Computed properties of Ga3Sb2PAs4 (R3m)

Ga3Sb2PAs4 was built from Ga3Al2PAs4 (R3m; itself made from GaAs by substitution) by replacing Al by Sb.

We optimised the atoms and lattice with plane-wave PBE in VASP, keeping the symmetry. For comparison we relaxed it with the machine-learned potential PET-OMat-S.

Computing times, on virtual CPUs of a shared server
Method | k-points | One run
PBE (VASP) | 10×10×10 | 4.1 min on 8 CPUs
r2SCAN (VASP) | 10×10×10 | 12 min on 16 CPUs
PET-OMat-S | n/a | under 1 s on 1 CPU
One run is the wall time to compute the 10-atom cell from scratch, at fixed geometry with those k-points, plus any analysis of its bands, orbitals and charges, which differs between methods.

The cell's proportions changed by 23% as it relaxed. A machine-learned potential finds that this structure, once disturbed, distorts and gains at least 68 meV per atom. The density of states is a broadened average over interpolated bands, and can be 20% or more from the value at the Fermi level itself. The formation energy's elemental references include orthorhombic P.

The crystal is trigonal (R3m). Its primitive cell in POSCAR format:
Ga3Sb2PAs4
1.0
-3.9982 0 0
1.9991 -3.4625 0
1.9991 1.1542 20.0413
Sb P Ga As
2 1 3 4
Direct
0.9924 0.9962 0.9887
0.6084 0.8042 0.4126
0.8787 0.9394 0.8181
0.1905 0.5953 0.7858
0.4106 0.2053 0.6159
0.7963 0.3981 0.1944
0.1033 0.5516 0.6549
0.3235 0.1618 0.4853
0.4883 0.7441 0.2324
0.708 0.354 0.062

Property | PBE | PET-OMat-S
Formation energy (eV/atom) | −0.037 | −0.041
Volume per atom (Å³) | 27.74 | 27.70
Density of states at E_F (states/eV per atom) | 0.24 | n/a

It has no band gap in PBE.

At 0 K, PET-OMat-S finds a vibration that is very soft or unstable.